Orthorhombic SrMgZnAl2 from first principles

SrMgZnAl2 was modelled from SrMgInAl2 (Imm2) by replacing In by Zn.

Structure relaxed by r2SCAN in our DFT code. Relaxed separately: PBEsol (our DFT code).

Computing times, on virtual CPUs of a shared AMD EPYC server
Method | k-points | One run
r2SCAN (our DFT code) | 9×9×9 | 70 s on 1 CPU
PBEsol (our DFT code) | 9×9×9 | 52 s on 1 CPU
TPSS (VASP) | 9×9×9 | not given
MS0 (VASP) | 9×9×9 | not given
HSE06 (our DFT code) | 7×7×7 | 65 s on 4 CPUs
HISS (our DFT code) | 7×7×7 | 56 s on 4 CPUs
One run is the wall time to compute the 5-atom cell from scratch, at fixed geometry with those k-points, plus any analysis of its bands, orbitals and charges, which differs between methods.

The plasma energy is the unscreened one, from the bands' slopes on the Fermi surface, which was sampled on a fine grid of its own, and not on the k-mesh. It is not the plasmon's energy, which is shifted by transitions between bands. Among metals that have been measured, Drude fits to optical data mostly come within 10% of such values for simple and noble metals. They are up to about 40% lower for transition metals and their compounds, and lower still for strongly correlated ones. The mean over directions is a root mean square. The resistivity is only the part that phonons cause in a perfect, ordered crystal, by the Boltzmann equation with harmonic phonons and no thermal expansion. In tests, half of 74 compounds measured 1.1 to 2 times r2SCAN's value, or 1.2 to 2.1 times PBEsol's, in part from their defects. A quarter measured more, carbides often several times as much, and a few about a third less than was computed. The mean over directions is the inverse of the mean conductivity, and is near a polycrystal's value.

data_SrMgZnAl2
_symmetry_space_group_name_H-M 'Imm2'
_symmetry_Int_Tables_number 44
_cell_length_a 4.41
_cell_length_b 4.459
_cell_length_c 11.564
_cell_angle_alpha 90
_cell_angle_beta 90
_cell_angle_gamma 90
loop_
_atom_site_label
_atom_site_fract_x
_atom_site_fract_y
_atom_site_fract_z
Mg1 0.5 0 0.2486
Al1 0 0 0.6049
Al2 0 0.5 0.2466
Sr1 0 0 0.9934
Zn1 0 0 0.3833

Property | r2SCAN | PBEsol
Formation energy (eV/atom) | −0.250 | −0.212
Volume per atom (Å³) | 22.74 | 22.22
Resistivity from phonons at 300 K (mean over directions), in μΩ cm | 12.2 | 12.1
Drude plasma energy (mean over directions), in eV | 5.11 | 5.07

It has no band gap in r2SCAN. It has none in HSE06 or HISS either.

At 0 K, r2SCAN finds no imaginary vibration in a supercell of 135 atoms.